Relaxed structures: Sc5In2N7

One point defect at a time was put into Sc5In2N7: N vacancy (next to 1 In and 5 Sc); Sc vacancy (site 2 of 3). The perfect cell has 42 atoms. Its lattice was held, and the atoms relaxed.

A neutral N vacancy (next to 1 In and 5 Sc) in Sc5In2N7 (C2/m), 42-atom cell, relaxed in PBE:
41
Lattice="-5.3273 -4.8626 -0.0007 -5.3273 4.8626 -0.0007 0.9673 0 -9.6652" pbc="T T T"
N -4.388 -3.257 -9.646
N -4.354 0 -9.646
N -4.388 3.257 -9.646
Sc -2.992 -1.706 -9.02
Sc -8.264 0 -8.991
Sc -2.992 1.706 -9.02
N -6.777 -1.636 -8.334
N -6.777 1.636 -8.334
Sc -5.344 0 -7.632
Sc -5.285 -3.157 -7.545
Sc -5.285 3.157 -7.545
N -3.968 -1.635 -6.956
N -3.968 1.635 -6.956
N -9.319 0 -6.941
In -2.338 0 -6.467
In -7.744 -1.615 -6.231
In -7.744 1.615 -6.231
N -6.208 -3.229 -5.528
N -6.234 0 -5.525
N -6.208 3.229 -5.528
Sc 0.483 0 -4.851
Sc -4.815 -1.588 -4.809
Sc -4.815 1.588 -4.809
N -3.428 0 -4.16
N -3.45 -3.243 -4.122
N -3.45 3.243 -4.122
In -1.931 -1.617 -3.452
In -1.931 1.617 -3.452
In -7.242 0 -3.398
N -5.739 -1.628 -2.714
N -0.419 0 -2.692
N -5.739 1.628 -2.714
Sc -4.336 -3.235 -2.067
Sc -4.336 3.235 -2.067
Sc -4.359 0 -1.998
N -2.933 -1.604 -1.277
N -8.266 0 -1.31
N -2.933 1.604 -1.277
Sc -1.397 0 -0.795
Sc -6.803 -1.632 -0.666
Sc -6.803 1.632 -0.666

A neutral Sc vacancy (site 2 of 3) in Sc5In2N7 (C2/m), 42-atom cell, spin-polarized, relaxed in PBE:
41
Lattice="-5.3273 -4.8626 -0.0007 -5.3273 4.8626 -0.0007 0.9673 0 -9.6652" pbc="T T T"
N -4.386 -3.232 -9.659
N -4.386 3.232 -9.659
Sc -2.969 -1.581 -8.963
Sc -2.969 1.581 -8.963
Sc -8.173 0 -8.936
N -6.854 -1.739 -8.415
N -1.461 0 -8.364
N -6.854 1.739 -8.415
Sc -5.342 -3.195 -7.613
Sc -5.342 3.195 -7.613
N -9.27 0 -6.962
N -3.864 -1.746 -6.896
N -3.864 1.746 -6.896
In -7.662 -1.572 -6.283
In -2.519 0 -6.306
In -7.662 1.572 -6.283
N -6.209 -3.248 -5.541
N -6.209 3.248 -5.541
N -6.291 0 -5.382
Sc -4.832 -1.604 -4.909
Sc -4.832 1.604 -4.909
Sc -10.146 0 -4.838
N -3.44 0 -4.159
N -3.478 -3.247 -4.099
N -3.478 3.247 -4.099
In -1.924 -1.632 -3.435
In -7.264 0 -3.375
In -1.924 1.632 -3.435
N -5.729 -1.637 -2.695
N -0.402 0 -2.702
N -5.729 1.637 -2.695
Sc -4.357 0 -2.078
Sc -4.367 -3.227 -2.046
Sc -4.367 3.227 -2.046
N -2.92 -1.615 -1.333
N -8.251 0 -1.279
N -2.92 1.615 -1.333
Sc -1.458 0 -0.667
Sc -6.783 -1.602 -0.621
Sc -6.783 1.602 -0.621
N -5.283 0 -0.149
